Relaxed structures: Hf4AuCu

Films of Hf4AuCu with (100) faces were cut to different thicknesses. Each has the bulk's composition, and bare surfaces. Indices refer to the conventional cell of the ordered crystal (C2/m). On the tetragonal axes of the simpler crystal in which Cu and Au aren't told apart, (100) is of the type {001}. The in-plane lattice was held at the bulk's, and all atoms relaxed.

The (100) surface of Hf4AuCu (C2/m), 5.7 Å film, relaxed in PBE (VASP):
6
Lattice="3.2191 0 0 0 6.433 0 0 0 16.6741" pbc="T T F"
Hf 0 3.303 6.666
Hf 0 6.365 6.666
Au 1.61 1.617 8.337
Cu 1.61 4.834 8.337
Hf 0 3.303 10.008
Hf 0 6.365 10.008

The (100) surface of Hf4AuCu (C2/m), 11.4 Å film, relaxed in PBE (VASP):
12
Lattice="3.2191 0 0 0 6.433 0 0 0 22.3931" pbc="T T F"
Hf 0 6.367 6.56
Hf 0 3.312 6.724
Cu 1.61 4.959 8.312
Au 1.61 1.521 8.37
Hf 0 3.293 10.125
Hf 0 6.39 10.217
Hf 1.61 1.679 12.176
Hf 1.61 4.775 12.268
Au 0 0.115 14.024
Cu 0 3.109 14.081
Hf 1.61 4.757 15.669
Hf 1.61 1.702 15.833

The (100) surface of Hf4AuCu (C2/m), 17.2 Å film, relaxed in PBE (VASP):
18
Lattice="3.2191 0 0 0 6.433 0 0 0 28.112" pbc="T T F"
Hf 0 6.321 6.579
Hf 0 3.308 6.688
Au 1.61 1.541 8.329
Cu 1.61 4.914 8.352
Hf 0 3.273 10.145
Hf 0 6.408 10.204
Hf 1.61 1.667 12.222
Hf 1.61 4.796 12.234
Au 0 0.018 14.056
Cu 0 3.235 14.056
Hf 1.61 1.674 15.878
Hf 1.61 4.802 15.89
Hf 0 0.062 17.908
Hf 0 3.196 17.967
Cu 1.61 1.555 19.76
Au 1.61 4.928 19.783
Hf 0 3.162 21.424
Hf 0 0.149 21.533

The (100) surface of Hf4AuCu (C2/m), 22.9 Å film, relaxed in PBE (VASP):
24
Lattice="3.2191 0 0 0 6.433 0 0 0 33.831" pbc="T T F"
Hf 0 6.309 6.559
Hf 0 3.301 6.711
Au 1.61 1.514 8.319
Cu 1.61 4.944 8.348
Hf 0 3.275 10.131
Hf 0 6.411 10.216
Hf 1.61 1.678 12.222
Hf 1.61 4.787 12.234
Au 0 0.021 14.023
Cu 0 3.235 14.076
Hf 1.61 1.66 15.882
Hf 1.61 4.816 15.886
Hf 0 0.055 17.945
Hf 0 3.21 17.949
Cu 1.61 1.635 19.755
Au 1.61 4.849 19.808
Hf 0 0.083 21.597
Hf 0 3.193 21.609
Hf 1.61 4.893 23.615
Hf 1.61 1.596 23.7
Au 0 3.357 25.512
Cu 0 6.36 25.483
Hf 1.61 1.569 27.12
Hf 1.61 4.994 27.272
